Relaxed structures: ZnS

The amount of Nb in ZnS was varied, by putting it in place of one Zn atom (site 4 of 5) in cells of 30 and 10 atoms. In each cell the atoms and the lattice relaxed.

Nb substituting for Zn (site 4 of 5) in ZnS (R3m), 6.67% Nb, spin-polarized, relaxed in r2SCAN (VASP):
30
Lattice="0.0214 6.6242 -0.0068 5.7688 3.3306 -0.0136 -1.8952 -1.0942 -15.6071" pbc="T T T"
Zn 1.933 5.524 -15.521
S 3.896 6.657 -14.895
S 0.016 0.035 -14.79
S 1.969 3.315 -14.797
Zn 0.022 0.026 -12.458
Zn 1.963 3.324 -12.465
Zn 3.897 6.658 -12.533
S 0.036 4.429 -11.729
S 3.873 4.456 -11.727
S 1.979 7.738 -11.727
Zn 0.044 4.433 -9.386
Zn 3.884 4.453 -9.385
Zn 1.981 7.749 -9.385
S 1.968 3.341 -8.62
S 0.06 6.645 -8.62
S 3.904 6.662 -8.614
Zn 1.971 3.356 -6.279
Zn 0.075 6.641 -6.279
Zn 3.936 6.68 -6.273
S 1.971 1.139 -5.512
S 0.074 4.45 -5.455
S 3.901 4.456 -5.519
Zn 1.889 1.158 -3.196
Zn 3.878 4.375 -3.203
Nb -0.207 4.288 -2.957
S 0.027 0.069 -2.353
S 2.003 3.307 -2.36
S 3.558 6.462 -2.227
Zn 0.017 0.039 -0.011
Zn 1.972 3.313 -0.017

Nb substituting for Zn (site 4 of 5) in ZnS (R3m), 6.67% Nb, spin-polarized, relaxed in PBEsol (VASP) (doubtful):
30
Lattice="0.0003 6.5897 0.0002 5.7072 3.2951 0.0004 -1.9031 -1.0988 -15.562" pbc="T T T"
Zn 0.023 2.182 -15.525
Zn 3.803 2.224 -15.525
Zn 1.876 5.476 -15.517
S 3.803 6.588 -14.814
S -0.004 0 -14.749
S 1.901 3.292 -14.749
Zn 3.804 6.589 -12.471
Zn -0.001 0 -12.425
Zn 1.902 3.294 -12.425
S -0.007 4.389 -11.682
S 3.804 4.4 -11.679
S 1.909 7.684 -11.679
Zn -0.001 4.392 -9.355
Zn 3.806 4.399 -9.351
Zn 1.908 7.686 -9.351
S 1.903 3.296 -8.585
S 0.002 6.59 -8.585
S 3.809 6.592 -8.574
Zn 1.907 3.299 -6.26
Zn 0.006 6.592 -6.26
Zn 3.815 6.596 -6.249
S 1.908 1.102 -5.477
S 3.811 4.396 -5.477
S 0.011 4.399 -5.441
Zn 1.895 1.101 -3.166
Zn 3.804 4.386 -3.165
Nb -0.016 4.384 -2.998
S -0.003 0.077 -2.3
S 1.968 3.254 -2.3
S 3.718 6.539 -2.292

Nb substituting for Zn (site 4 of 5) in ZnS (R3m), 20% Nb, spin-polarized, relaxed in r2SCAN (VASP):
10
Lattice="3.7309 0 0 -1.8654 -3.231 0 0 2.154 -16.3629" pbc="T T T"
Zn 1.865 -1.077 -16.2
S 0 0 -15.39
Zn 0 0 -13.061
S 1.865 1.077 -12.242
Zn 1.865 1.077 -9.91
S 0 0 -9.081
Zn 0 0 -6.741
S 0 -2.154 -5.888
Nb 0 -2.154 -3.387
S 0 0 -2.183
